Relaxed structures: BeCd2O3

Films of BeCd2O3 with (110) faces were cut to different thicknesses. Each has the bulk's composition, and bare surfaces. Indices refer to the conventional cell of the ordered crystal (Cmc21). The in-plane lattice was held at the bulk's, and all atoms relaxed.

BeCd2O3 (Cmc21), relaxed in PBEsol:
{"group": "Cmc2_1", "cell": {"a": 10.005, "b": 5.762, "c": 4.988}, "sites": [["Be", "4a", 0, 0.3486, 0.5191], ["Cd", "8b", 0.1556, 0.1843, 0.0008], ["O", "4a", 0, 0.4108, 0.8431], ["O", "8b", 0.137, 0.194, 0.4509]]}

BeCd2O3 (Cmc21), relaxed in r2SCAN:
{"group": "Cmc2_1", "cell": {"a": 10.066, "b": 5.781, "c": 4.972}, "sites": [["Be", "4a", 0, 0.3485, 0.5191], ["Cd", "8b", 0.1554, 0.1859, 0.9986], ["O", "4a", 0, 0.4127, 0.8426], ["O", "8b", 0.1367, 0.1937, 0.4534]]}

BeCd2O3 (Cmc21), relaxed in r2SCAN+D3(BJ)-ATM:
{"group": "Cmc2_1", "cell": {"a": 10.04, "b": 5.77, "c": 4.956}, "sites": [["Be", "4a", 0, 0.3482, 0.5191], ["Cd", "8b", 0.1553, 0.1862, 0.9982], ["O", "4a", 0, 0.4134, 0.8422], ["O", "8b", 0.1368, 0.1933, 0.454]]}

The (110) surface of BeCd2O3 (Cmc21), 5.0 Å film, relaxed in HSE06:
12
Lattice="5.0006 0 0 0 5.793 0 0 0 17.7062" pbc="T T F"
O 4.866 4.017 6.682
Cd 2.895 4.665 6.863
Cd 0.201 2.28 7.976
O 4.214 0.446 8.082
Be 0.055 4.878 8.08
O 1.6 4.835 8.479
O 4.101 3.866 9.227
O 1.714 2.462 9.624
Be 2.555 3.823 9.626
Cd 2.701 0.628 9.73
Cd 0.394 4.036 10.843
O 2.365 4.683 11.025

The (110) surface of BeCd2O3 (Cmc21), 5.0 Å film, relaxed in PBEsol:
12
Lattice="4.988 0 0 0 5.7727 0 0 0 17.7062" pbc="T T F"
O 4.869 3.995 6.68
Cd 2.881 4.6 6.864
Cd 0.212 2.257 7.98
O 4.188 0.441 8.074
Be 0.046 4.852 8.091
O 1.6 4.815 8.485
O 4.094 3.854 9.221
O 1.694 2.456 9.633
Be 2.54 3.818 9.616
Cd 2.706 0.64 9.726
Cd 0.387 4.069 10.842
O 2.375 4.675 11.027

The (110) surface of BeCd2O3 (Cmc21), 5.0 Å film, relaxed in r2SCAN:
12
Lattice="4.9724 0 0 0 5.8039 0 0 0 17.7062" pbc="T T F"
O 4.862 4.031 6.674
Cd 2.859 4.645 6.854
Cd 0.213 2.276 7.969
O 4.179 0.444 8.063
Be 0.05 4.886 8.083
O 1.588 4.843 8.504
O 4.074 3.874 9.202
O 1.693 2.469 9.644
Be 2.536 3.831 9.623
Cd 2.7 0.637 9.738
Cd 0.373 4.071 10.852
O 2.376 4.685 11.033

The (110) surface of BeCd2O3 (Cmc21), 5.0 Å film, relaxed in r2SCAN+D3(BJ)-ATM:
12
Lattice="4.9559 0 0 0 5.79 0 0 0 17.7062" pbc="T T F"
O 4.852 4.021 6.671
Cd 2.844 4.631 6.852
Cd 0.221 2.268 7.967
O 4.161 0.444 8.056
Be 0.047 4.873 8.085
O 1.582 4.832 8.509
O 4.06 3.863 9.197
Be 2.525 3.823 9.622
Cd 2.699 0.638 9.739
O 1.683 2.462 9.651
Cd 0.366 4.065 10.854
O 2.374 4.674 11.035

The (110) surface of BeCd2O3 (Cmc21), 10.0 Å film, relaxed in HSE06:
24
Lattice="5.0006 0 0 0 5.793 0 0 0 22.6996" pbc="T T F"
Cd 2.767 3.7 6.725
O 4.771 3.878 6.655
Be 0.044 4.672 8.027
O 4.706 0.482 8.073
Cd 2.59 0.593 8.326
O 1.67 4.456 8.383
O 4.149 3.991 9.312
Cd 0 2.028 9.532
O 2.211 2.193 9.725
Be 2.56 3.808 9.665
O 2.211 4.642 11.053
Cd 4.983 4.816 11.111
Cd 2.483 0.998 11.588
O 4.711 1.172 11.647
Be 0.059 2.006 13.034
O 4.711 3.621 12.975
Cd 2.5 3.787 13.167
O 1.649 1.823 13.387
O 4.171 1.359 14.316
Cd 0.089 5.222 14.373
O 2.205 5.332 14.626
Be 2.544 1.142 14.672
O 2.271 1.936 16.045
Cd 0.267 2.114 15.974

The (110) surface of BeCd2O3 (Cmc21), 10.0 Å film, relaxed in PBEsol:
24
Lattice="4.988 0 0 0 5.7727 0 0 0 22.6996" pbc="T T F"
O 4.796 3.693 6.85
Cd 2.779 3.525 6.96
O 4.689 0.494 7.954
Cd 2.573 0.679 8.142
Be 0.049 4.675 8.122
O 1.67 4.552 8.479
Cd 4.965 2.053 9.417
O 4.146 4.066 9.419
O 2.197 2.235 9.62
Be 2.551 3.867 9.739
O 2.191 4.578 11.167
Cd 4.961 4.8 11.263
Cd 2.467 0.994 11.437
O 4.685 1.217 11.533
Be 0.057 1.927 12.961
O 4.691 3.559 13.08
O 1.652 1.728 13.28
Cd 2.471 3.741 13.283
O 4.164 1.242 14.22
Be 2.543 1.119 14.578
Cd 0.079 5.115 14.558
O 2.195 5.3 14.745
Cd 0.285 2.269 15.739
O 2.302 2.101 15.85

The (110) surface of BeCd2O3 (Cmc21), 10.0 Å film, relaxed in r2SCAN:
24
Lattice="4.9724 0 0 0 5.8039 0 0 0 22.6996" pbc="T T F"
O 4.778 3.694 6.874
Cd 2.738 3.539 6.95
O 4.684 0.491 7.939
Cd 2.555 0.67 8.116
Be 0.048 4.705 8.127
O 1.663 4.578 8.496
Cd 4.949 2.087 9.386
O 4.132 4.109 9.421
O 2.216 2.249 9.591
Be 2.549 3.893 9.745
O 2.197 4.588 11.183
Cd 4.94 4.826 11.279
Cd 2.454 0.999 11.42
O 4.684 1.237 11.517
Be 0.063 1.933 12.955
O 4.702 3.576 13.109
O 1.646 1.716 13.279
Cd 2.462 3.738 13.314
O 4.149 1.248 14.203
Be 2.535 1.12 14.573
Cd 0.069 5.155 14.584
O 2.198 5.334 14.761
Cd 0.252 2.286 15.75
O 2.292 2.131 15.825

The (110) surface of BeCd2O3 (Cmc21), 10.0 Å film, relaxed in r2SCAN+D3(BJ)-ATM:
24
Lattice="4.9559 0 0 0 5.79 0 0 0 22.6996" pbc="T T F"
Cd 2.714 3.491 7.044
O 4.771 3.612 6.983
O 4.67 0.482 7.903
Cd 2.549 0.667 8.079
Be 0.046 4.703 8.177
O 1.652 4.599 8.556
Cd 4.932 2.11 9.33
O 2.219 2.258 9.55
O 4.115 4.141 9.474
Be 2.542 3.904 9.79
O 2.189 4.554 11.238
Cd 4.926 4.822 11.336
Cd 2.448 0.989 11.363
O 4.667 1.257 11.462
Be 0.064 1.908 12.91
O 4.697 3.554 13.15
O 1.637 1.67 13.226
Cd 2.454 3.702 13.37
O 4.13 1.212 14.144
Be 2.524 1.108 14.523
Cd 0.071 5.144 14.62
O 2.192 5.329 14.796
O 2.293 2.199 15.717
Cd 0.236 2.32 15.656

The (110) surface of BeCd2O3 (Cmc21), 15.0 Å film, relaxed in HSE06:
36
Lattice="5.0006 0 0 0 5.793 0 0 0 27.6929" pbc="T T F"
Cd 2.787 3.687 6.735
O 4.792 3.854 6.677
Be 0.061 4.669 8.042
O 4.724 0.48 8.053
Cd 2.609 0.597 8.298
O 1.692 4.461 8.388
O 4.17 3.997 9.332
Cd 0.014 2.021 9.523
O 2.23 2.189 9.712
Be 2.578 3.806 9.659
O 2.213 4.624 11.055
Cd 4.972 4.78 11.18
Cd 2.502 0.985 11.559
O 4.735 1.145 11.615
O 4.714 3.535 13
Be 0.055 1.896 13.067
Cd 2.472 3.72 13.065
O 1.67 1.725 13.415
O 4.171 1.204 14.278
Be 2.555 1.033 14.626
Cd 4.972 5.002 14.627
O 2.214 5.186 14.692
O 2.235 1.784 16.078
Cd 0.002 1.944 16.134
Cd 2.472 3.941 16.513
O 4.713 4.098 16.638
O 4.73 0.74 17.981
Be 0.078 4.916 18.034
Cd 2.514 0.908 18.17
O 1.67 4.724 18.361
O 4.193 4.26 19.305
Cd 0.109 2.331 19.395
O 2.223 2.449 19.64
Be 2.562 4.052 19.651
O 2.292 4.867 21.016
Cd 0.286 5.034 20.958

The (110) surface of BeCd2O3 (Cmc21), 15.0 Å film, relaxed in PBEsol:
36
Lattice="4.988 0 0 0 5.7727 0 0 0 27.6929" pbc="T T F"
O 4.811 3.788 6.737
Cd 2.806 3.581 6.852
O 4.71 0.506 8.004
Be 0.068 4.67 8.074
Cd 2.585 0.68 8.194
O 1.693 4.517 8.415
O 4.168 4.022 9.356
Cd 4.979 2.019 9.515
O 2.211 2.223 9.685
Be 2.568 3.848 9.676
O 2.202 4.628 11.075
Cd 4.954 4.785 11.214
Cd 2.483 1.01 11.521
O 4.718 1.169 11.609
O 4.706 3.527 13.008
Be 0.058 1.896 13.074
Cd 2.466 3.708 13.062
O 1.671 1.712 13.409
O 4.165 1.206 14.284
Be 2.552 1.022 14.619
Cd 4.96 4.983 14.631
O 2.212 5.164 14.685
O 2.224 1.749 16.084
Cd 4.977 1.908 16.172
Cd 2.46 3.906 16.479
O 4.696 4.063 16.618
O 4.705 0.695 18.008
Be 0.074 4.843 18.017
Cd 2.485 0.9 18.178
O 1.673 4.669 18.336
O 4.187 4.174 19.278
Cd 0.091 2.238 19.499
Be 2.562 4.021 19.619
O 2.216 2.412 19.689
Cd 0.312 5.11 20.841
O 2.317 4.903 20.956

The (110) surface of BeCd2O3 (Cmc21), 15.0 Å film, relaxed in r2SCAN:
36
Lattice="4.9724 0 0 0 5.8039 0 0 0 27.6929" pbc="T T F"
O 4.787 3.81 6.713
Cd 2.764 3.608 6.792
O 4.704 0.498 7.995
Be 0.066 4.689 8.051
Cd 2.563 0.662 8.181
O 1.686 4.519 8.403
O 4.153 4.043 9.328
Cd 4.962 2.037 9.497
O 2.226 2.225 9.67
Be 2.565 3.858 9.657
O 2.211 4.642 11.063
Cd 4.932 4.808 11.195
Cd 2.467 1.009 11.521
O 4.719 1.174 11.601
O 4.707 3.543 13.002
Be 0.061 1.906 13.07
Cd 2.45 3.72 13.065
O 1.666 1.716 13.418
O 4.152 1.219 14.275
Be 2.547 1.028 14.623
Cd 4.937 5.018 14.628
O 2.221 5.195 14.691
O 2.233 1.76 16.092
Cd 4.953 1.926 16.172
Cd 2.446 3.93 16.498
O 4.697 4.096 16.63
O 4.713 0.709 18.023
Be 0.078 4.88 18.036
Cd 2.475 0.898 18.196
O 1.666 4.695 18.365
O 4.172 4.219 19.289
Cd 0.076 2.272 19.512
Be 2.553 4.049 19.642
O 2.218 2.436 19.698
Cd 0.278 5.13 20.901
O 2.3 4.928 20.98

The (110) surface of BeCd2O3 (Cmc21), 15.0 Å film, relaxed in r2SCAN+D3(BJ)-ATM:
36
Lattice="4.9559 0 0 0 5.79 0 0 0 27.6929" pbc="T T F"
O 4.773 3.786 6.726
Cd 2.749 3.578 6.808
O 4.693 0.495 7.995
Be 0.067 4.672 8.061
Cd 2.55 0.657 8.183
O 1.68 4.504 8.415
O 4.14 4.034 9.336
Cd 4.943 2.028 9.503
O 2.222 2.215 9.677
Be 2.556 3.845 9.666
O 2.206 4.628 11.069
Cd 4.915 4.795 11.199
Cd 2.457 1.004 11.526
O 4.705 1.172 11.603
O 4.695 3.536 13.004
Be 0.06 1.902 13.071
Cd 2.442 3.709 13.067
O 1.659 1.709 13.421
O 4.137 1.218 14.272
Be 2.538 1.025 14.622
Cd 4.92 5.008 14.626
O 2.217 5.181 14.689
O 2.227 1.755 16.089
Cd 4.935 1.923 16.167
Cd 2.437 3.922 16.494
O 4.683 4.089 16.624
O 4.7 0.712 18.016
Be 0.078 4.872 18.027
Cd 2.465 0.9 18.19
O 1.662 4.684 18.357
O 4.158 4.213 19.278
Cd 0.072 2.27 19.51
Be 2.545 4.045 19.632
O 2.215 2.432 19.698
Cd 0.271 5.139 20.885
O 2.295 4.931 20.967
